Crystal record: Ti2VMoSi8 (C222)

This crystal was modelled from TiMoSi4 (F222; itself made from TiSi2 by substitution) by replacing 50% of the Mo by V in an ordered pattern.

VASP relaxed the cell in r2SCAN, with PBE PAW potentials (Si, Ti_sv, V_sv, Mo_sv), a 500 eV cutoff, Gaussian smearing of 0.1 eV. A copy was also relaxed with the machine-learned potential PET-OMat-S and PBEsol (GPAW).

Computing times, on virtual CPUs of a shared server
Method | k-points | One run
r2SCAN (VASP) | 7×6×6 | not given
r2SCAN (GPAW) | 7×6×6 | 2.1 min on 8 CPUs
PBEsol (GPAW) | 7×6×6 | 3.8 min on 4 CPUs
r2SCAN+rVV10 (VASP) | 7×6×6 | not given
PET-OMat-S | n/a | under 1 s on 1 CPU
One run is the wall time to compute the 12-atom cell from scratch, at fixed geometry with those k-points, plus any analysis of its bands, orbitals and charges, which differs between methods.

The density of states is a broadened average over interpolated bands, and can be 20% or more from the value at the Fermi level itself.

The crystal is orthorhombic (C222). Its primitive cell in extended XYZ format, in Å:
12
Lattice="4.6615 0 0 0 4.0789 -4.239 0 4.0789 4.239" pbc="T T T"
Si 2.354 2.806 0.019
Si 4.638 6.885 -0.019
Si 2.354 5.352 -0.019
Si 4.638 1.273 0.019
Si 1.165 4.838 -2.119
Si 3.496 4.781 2.119
Si 1.165 3.319 2.119
Si 3.496 3.377 -2.119
Ti 2.321 0 0
Ti 0.01 4.079 0
V 3.496 2.039 2.119
Mo 1.165 2.039 -2.119

Method | Formation energy (eV/atom) | Volume per atom (Å³) | Bulk modulus (GPa) | Density of states within 0.4 eV of E_F (states/eV per atom)
r2SCAN | −0.469 | 13.43 | n/a | 0.34
PET-OMat-S | −0.523 | 13.64 | 166 | n/a
PBEsol | −0.607 | 13.35 | n/a | 0.37

It has no band gap in r2SCAN, and the states at the Fermi level are mainly Ti d and V d.

At 0 K, PET-OMat-S finds no imaginary vibration in a supercell of 24 atoms.